Relaxed structures: NaBe2BO3F2

In NaBe2BO3F2 at 5 GPa, every Be atom was replaced by Mg or Zn. Each began in the structure of NaBe2BO3F2, and the atoms and the lattice relaxed at 5 GPa within its symmetry.

NaMg2BO3F2 (R32), at 5 GPa, relaxed in r2SCAN (VASP):
{"group": "R32", "cell": {"a": 4.773, "c": 15.413}, "sites": [["B", "3b", 0, 0, 0.5], ["F", "6c", 0, 0, 0.3402], ["Mg", "6c", 0, 0, 0.2217], ["Na", "3a", 0, 0, 0], ["O", "9e", 0, 0.712, 0.5]]}

NaMg2BO3F2 (R32), at 5 GPa, relaxed in PBEsol (VASP):
{"group": "R32", "cell": {"a": 4.782, "c": 15.404}, "sites": [["B", "3b", 0, 0, 0.5], ["F", "6c", 0, 0, 0.3414], ["Mg", "6c", 0, 0, 0.2223], ["Na", "3a", 0, 0, 0], ["O", "9e", 0, 0.7116, 0.5]]}

NaZn2BO3F2 (R32), at 5 GPa, relaxed in r2SCAN (VASP):
{"group": "R32", "cell": {"a": 4.788, "c": 15.374}, "sites": [["B", "3b", 0, 0, 0.5], ["F", "6c", 0, 0, 0.3435], ["Na", "3a", 0, 0, 0], ["O", "9e", 0, 0.7134, 0.5], ["Zn", "6c", 0, 0, 0.2223]]}

NaZn2BO3F2 (R32), at 5 GPa, relaxed in PBEsol (VASP):
{"group": "R32", "cell": {"a": 4.802, "c": 15.299}, "sites": [["B", "3b", 0, 0, 0.5], ["F", "6c", 0, 0, 0.3435], ["Na", "3a", 0, 0, 0], ["O", "9e", 0, 0.7133, 0.5], ["Zn", "6c", 0, 0, 0.2216]]}
